Monoclinic Sr3VSn2O9 from first principles

The starting structure is that of BaSr2Sn3O9 (C2), with the Sn on one of its sites replaced by V, and Ba replaced by Sr.

Method
VASP relaxed the atoms and the lattice in PBE+U, with PBE PAW potentials (O, V_pv, Sr_sv, Sn_d), a 520 eV cutoff, Gaussian smearing of 0.05 eV, U = 3.25 eV on V d and 5×5×2 k-points along the computed cell's own vectors. r2SCAN was run once at that geometry, with no U, from the same starting spins. The spins are collinear and spin–orbit coupling is left out, so no moment has an orbital part. An atom's moment is the part within a sphere round it, so the atoms' moments needn't add up to the cell's. In a test, such moments on V to Ni lay typically 0.2 to 0.4 μB from measured ordered moments. In a test, a search of spin orders like the one below ended with antiparallel spins for three in four known antiferromagnets, and with parallel ones for seven in eight ferromagnets.

Computing times, on virtual CPUs of a shared server
Method | k-points | Work | Runs | Total CPU time
PBE+U (VASP) | 5×5×2 | 1 cell of 30 atoms, relaxed | 3 | 4 h
r2SCAN (VASP) | 5×5×2 | 1 cell of 30 atoms, fixed geometry | 1 | 2.2 h
A total includes any relaxation, mostly from another method's geometry, and further runs for band edges, spin states, other properties or references, whose cells and meshes can differ.

The PBE+U formation energy is against the pure elements, each relaxed by the same method but with no U on V. It includes the fitted corrections of Wang et al. (2021) that the Materials Project uses: −0.687 eV for each O and −1.700 eV for each V. In a test on known compounds, such values lay typically 0.05 eV per atom from measured enthalpies, and over 0.18 in one case of ten. It doesn't show whether the crystal is stable against other compounds.

Structure
The crystal is monoclinic, C2/c (No. 15), with a = 9.892 Å, b = 5.742 Å, c = 13.942 Å, β = 90.1°. These and the sites are of the conventional cell, and the computed one has 30 atoms.

Element | Site | Position | Spin moment in PBE+U (μB) | Spin moment in r2SCAN (μB)
O | 8f | 0.2791, 0.2604, 0.2386 | 0.00 | 0.00
O | 8f | 0.1057, 0.2487, 0.0693 | 0.00 | 0.01
O | 8f | 0.0567, 0.2316, 0.5903 | −0.03 | −0.04
O | 4e | 0, 0.4392, 1/4 | 0.00 | 0.00
O | 8f | 0.1642, 0.0715, 0.4193 | 0.00 | 0.01
V | 4a | 0, 0, 0 | 1.00 | 0.98
Sr | 4e | 0, 0.0032, 1/4 | 0.00 | 0.00
Sr | 8f | 0.3314, 0.0104, 0.0820 | 0.00 | 0.00
Sn | 8f | 0.3332, 0.0055, 0.3360 | 0.00 | 0.00

Results
Net spin moment of the 30-atom cell: PBE+U gives 2.00 μB, r2SCAN gives 2.00 μB
Formation energy: PBE+U gives −2.711 eV/atom
Volume: PBE+U gives 13.20 Å³ per atom

In PBE+U the state given has parallel spins, and a gap at the computed k-points. Its spins started with sizes of 3 μB on V. The crystal was first relaxed from a start with parallel spins, and one other pattern of signs was then tried at that geometry. The first state is the one given. The other had antiparallel spins that cancel, and lay within 1 meV per atom of V of it, above or below. So small a difference leaves the true order open. The relaxation kept the symmetry of the atoms and their starting spins. Any distortions of under 0.02 Å were then averaged out. The crystal started in the space group C2 and ended in C2/c.